Relaxed structures: CoCrS2Br2

A uniaxial stress strained a sheet of CoCrS2Br2 along a shortest lattice vector. Positive strain is tensile. The atoms and the rest of the lattice relaxed, so that the only stress is the imposed one.

A sheet of CoCrS2Br2, spin-polarized, relaxed in PBEsol (VASP):
12
Lattice="3.4086 0 0 0 9.009 0 0 0 18.6969" pbc="T T F"
Br 0.852 7.887 6.475
Br 0.852 3.403 6.746
Cr 2.556 7.885 8.269
Co 2.556 3.398 8.432
S 2.556 1.182 8.83
S 2.556 5.564 8.851
S 0.852 3.445 9.846
S 0.852 7.827 9.867
Co 0.852 5.611 10.265
Cr 0.852 1.124 10.428
Br 2.556 5.606 11.951
Br 2.556 1.122 12.222

A sheet of CoCrS2Br2, -2% uniaxial strain along a shortest lattice vector, spin-polarized, relaxed in PBEsol (VASP):
12
Lattice="3.3405 0 0 0 9.0233 0 0 0 18.6969" pbc="T T F"
Br 0.835 7.9 6.446
Br 0.835 3.414 6.713
Cr 2.505 7.898 8.262
Co 2.505 3.405 8.424
S 2.505 1.184 8.816
S 2.505 5.573 8.843
S 0.835 3.451 9.854
S 0.835 7.84 9.881
Co 0.835 5.618 10.273
Cr 0.835 1.126 10.434
Br 2.505 5.609 11.984
Br 2.505 1.123 12.25

A sheet of CoCrS2Br2, -1% uniaxial strain along a shortest lattice vector, spin-polarized, relaxed in PBEsol (VASP):
12
Lattice="3.3745 0 0 0 9.0165 0 0 0 18.6969" pbc="T T F"
Br 0.844 7.895 6.461
Br 0.844 3.409 6.73
Cr 2.531 7.892 8.266
Co 2.531 3.402 8.428
S 2.531 1.183 8.824
S 2.531 5.568 8.847
S 0.844 3.448 9.85
S 0.844 7.834 9.873
Co 0.844 5.615 10.269
Cr 0.844 1.125 10.431
Br 2.531 5.608 11.967
Br 2.531 1.122 12.236

A sheet of CoCrS2Br2, +1% uniaxial strain along a shortest lattice vector, spin-polarized, relaxed in PBEsol (VASP):
12
Lattice="3.4427 0 0 0 9.0012 0 0 0 18.6969" pbc="T T F"
Br 0.861 7.88 6.489
Br 0.861 3.397 6.762
Cr 2.582 7.879 8.272
Co 2.582 3.394 8.436
S 2.582 1.181 8.837
S 2.582 5.559 8.854
S 0.861 3.442 9.843
S 0.861 7.821 9.86
Co 0.861 5.607 10.261
Cr 0.861 1.123 10.425
Br 2.582 5.604 11.935
Br 2.582 1.121 12.208

A sheet of CoCrS2Br2, +2% uniaxial strain along a shortest lattice vector, spin-polarized, relaxed in PBEsol (VASP):
12
Lattice="3.4768 0 0 0 8.9932 0 0 0 18.6969" pbc="T T F"
Br 0.869 7.874 6.502
Br 0.869 3.391 6.777
Cr 2.608 7.872 8.275
Co 2.608 3.39 8.44
S 2.608 1.179 8.844
S 2.608 5.554 8.856
S 0.869 3.439 9.84
S 0.869 7.814 9.853
Co 0.869 5.603 10.256
Cr 0.869 1.121 10.422
Br 2.608 5.602 11.919
Br 2.608 1.119 12.195

A sheet of CoCrS2Br2, +2% uniaxial strain along a shortest lattice vector, other dimensions held, spin-polarized, relaxed in PBEsol (VASP):
12
Lattice="3.4768 0 0 0 9.009 0 0 0 18.6969" pbc="T T F"
Br 0.869 7.887 6.504
Br 0.869 3.398 6.778
Cr 2.608 7.885 8.277
Co 2.608 3.397 8.441
S 2.608 1.182 8.842
S 2.608 5.563 8.856
S 0.869 3.446 9.841
S 0.869 7.827 9.855
Co 0.869 5.612 10.256
Cr 0.869 1.124 10.42
Br 2.608 5.611 11.919
Br 2.608 1.122 12.193
